Relaxed structures: BaGa

Films of BaGa with (100) faces were cut to different thicknesses. Each has the bulk's composition, and bare surfaces. The in-plane lattice was held at the bulk's, and all atoms relaxed.

BaGa (I4/mmm), relaxed in PBEsol (GPAW):
{"group": "I4/mmm", "cell": {"a": 7.364, "c": 9.087}, "sites": [["Ba", "4d", 0, 0.5, 0.25], ["Ba", "4e", 0, 0, 0.1821], ["Ga", "8h", 0.1808, 0.1808, 0.5]]}

The (100) surface of BaGa (I4/mmm), 3.7 Å film, relaxed in r2SCAN (our DFT code):
8
Lattice="7.4694 0 0 0 9.2133 0 0 0 15.6379" pbc="T T F"
Ga 2.507 0 6.544
Ga 4.962 0 6.544
Ba 0 2.03 7.819
Ba 3.735 2.845 7.819
Ba 3.735 6.368 7.819
Ba 0 7.183 7.819
Ga 2.507 0 9.094
Ga 4.962 0 9.094

The (100) surface of BaGa (I4/mmm), 3.7 Å film, relaxed in PBEsol (GPAW):
8
Lattice="7.3636 0 0 0 9.0889 0 0 0 15.6379" pbc="T T F"
Ga 2.427 0 6.514
Ga 4.936 0 6.514
Ba 0 1.994 7.819
Ba 3.682 2.769 7.819
Ba 3.682 6.319 7.819
Ba 0 7.095 7.819
Ga 2.427 0 9.124
Ga 4.936 0 9.124

The (100) surface of BaGa (I4/mmm), 7.3 Å film, relaxed in r2SCAN (our DFT code):
16
Lattice="7.4694 0 0 0 9.2133 0 0 0 19.295" pbc="T T F"
Ga 2.511 0 6.873
Ga 4.958 0 6.873
Ba 0 2.12 7.393
Ba 0 7.093 7.393
Ba 3.735 2.851 8.125
Ba 3.735 6.362 8.125
Ga 2.454 0 9.561
Ga 5.015 0 9.561
Ga 1.281 4.607 9.734
Ga 6.189 4.607 9.734
Ba 0 1.756 11.17
Ba 0 7.458 11.17
Ba 3.735 2.487 11.902
Ba 3.735 6.727 11.902
Ga 1.223 4.607 12.422
Ga 6.246 4.607 12.422

The (100) surface of BaGa (I4/mmm), 7.3 Å film, relaxed in PBEsol (GPAW):
16
Lattice="7.3636 0 0 0 9.0889 0 0 0 19.295" pbc="T T F"
Ga 2.443 0 6.821
Ga 4.92 0 6.821
Ba 0 2.116 7.418
Ba 0 6.973 7.418
Ba 3.682 2.806 8.128
Ba 3.682 6.283 8.128
Ga 2.377 0 9.514
Ga 4.987 0 9.514
Ga 1.305 4.544 9.781
Ga 6.059 4.544 9.781
Ba 0 1.739 11.167
Ba 0 7.35 11.167
Ba 3.682 2.428 11.877
Ba 3.682 6.661 11.877
Ga 1.239 4.544 12.474
Ga 6.125 4.544 12.474

The (100) surface of BaGa (I4/mmm), 11.0 Å film, relaxed in r2SCAN (our DFT code):
24
Lattice="7.4694 0 0 0 9.2133 0 0 0 22.952" pbc="T T F"
Ga 2.535 0 6.591
Ga 4.934 0 6.591
Ba 0 2.034 7.409
Ba 0 7.179 7.409
Ba 3.735 2.905 7.801
Ba 3.735 6.309 7.801
Ga 2.431 0 9.251
Ga 5.039 0 9.251
Ga 1.252 4.607 9.447
Ga 6.218 4.607 9.447
Ba 0 1.976 11.476
Ba 3.735 2.485 11.476
Ba 3.735 6.728 11.476
Ba 0 7.237 11.476
Ga 1.252 4.607 13.505
Ga 6.218 4.607 13.505
Ga 2.431 0 13.701
Ga 5.039 0 13.701
Ba 3.735 2.905 15.151
Ba 3.735 6.309 15.151
Ba 0 2.034 15.543
Ba 0 7.179 15.543
Ga 2.535 0 16.361
Ga 4.934 0 16.361

The (100) surface of BaGa (I4/mmm), 11.0 Å film, relaxed in PBEsol (GPAW):
24
Lattice="7.3636 0 0 0 9.0889 0 0 0 22.952" pbc="T T F"
Ga 2.443 0 6.664
Ga 4.921 0 6.664
Ba 0 2.097 7.657
Ba 0 6.991 7.657
Ba 3.682 2.832 7.961
Ba 3.682 6.256 7.961
Ga 2.335 0 9.306
Ga 5.028 0 9.306
Ga 1.318 4.544 10.019
Ga 6.046 4.544 10.019
Ba 0 1.701 11.476
Ba 3.682 2.362 11.476
Ba 3.682 6.727 11.476
Ba 0 7.388 11.476
Ga 1.318 4.544 12.933
Ga 6.046 4.544 12.933
Ga 2.335 0 13.646
Ga 5.028 0 13.646
Ba 3.682 2.832 14.991
Ba 3.682 6.256 14.991
Ba 0 2.097 15.295
Ba 0 6.991 15.295
Ga 2.443 0 16.288
Ga 4.921 0 16.288

The (100) surface of BaGa (I4/mmm), 14.6 Å film, relaxed in r2SCAN (our DFT code):
32
Lattice="7.4694 0 0 0 9.2133 0 0 0 26.609" pbc="T T F"
Ga 2.524 0 6.613
Ga 4.946 0 6.613
Ba 0 2.116 7.546
Ba 0 7.097 7.546
Ba 3.735 2.879 7.939
Ba 3.735 6.335 7.939
Ga 2.415 0 9.233
Ga 5.055 0 9.233
Ga 1.298 4.607 9.93
Ga 6.172 4.607 9.93
Ba 0 1.702 11.347
Ba 0 7.511 11.347
Ba 3.735 2.347 11.571
Ba 3.735 6.866 11.571
Ga 1.303 4.607 12.674
Ga 6.166 4.607 12.674
Ga 2.431 0 13.935
Ga 5.038 0 13.935
Ba 0 2.26 15.038
Ba 0 6.954 15.038
Ba 3.735 2.905 15.263
Ba 3.735 6.309 15.263
Ga 2.437 0 16.679
Ga 5.033 0 16.679
Ga 1.32 4.607 17.377
Ga 6.15 4.607 17.377
Ba 0 1.728 18.67
Ba 0 7.485 18.67
Ba 3.735 2.491 19.063
Ba 3.735 6.723 19.063
Ga 1.211 4.607 19.996
Ga 6.258 4.607 19.996

The (100) surface of BaGa (I4/mmm), 14.6 Å film, relaxed in PBEsol (GPAW):
32
Lattice="7.3636 0 0 0 9.0889 0 0 0 26.609" pbc="T T F"
Ga 2.447 0 6.663
Ga 4.917 0 6.663
Ba 0 2.12 7.598
Ba 0 6.969 7.598
Ba 3.682 2.832 8.006
Ba 3.682 6.257 8.006
Ga 2.338 0 9.296
Ga 5.025 0 9.296
Ga 1.317 4.544 9.982
Ga 6.047 4.544 9.982
Ba 0 1.678 11.388
Ba 0 7.411 11.388
Ba 3.682 2.308 11.577
Ba 3.682 6.781 11.577
Ga 1.321 4.544 12.732
Ga 6.043 4.544 12.732
Ga 2.361 0 13.877
Ga 5.002 0 13.877
Ba 0 2.237 15.032
Ba 0 6.852 15.032
Ba 3.682 2.867 15.221
Ba 3.682 6.222 15.221
Ga 2.365 0 16.627
Ga 4.999 0 16.627
Ga 1.344 4.544 17.313
Ga 6.02 4.544 17.313
Ba 0 1.712 18.603
Ba 0 7.376 18.603
Ba 3.682 2.424 19.011
Ba 3.682 6.664 19.011
Ga 1.235 4.544 19.946
Ga 6.129 4.544 19.946
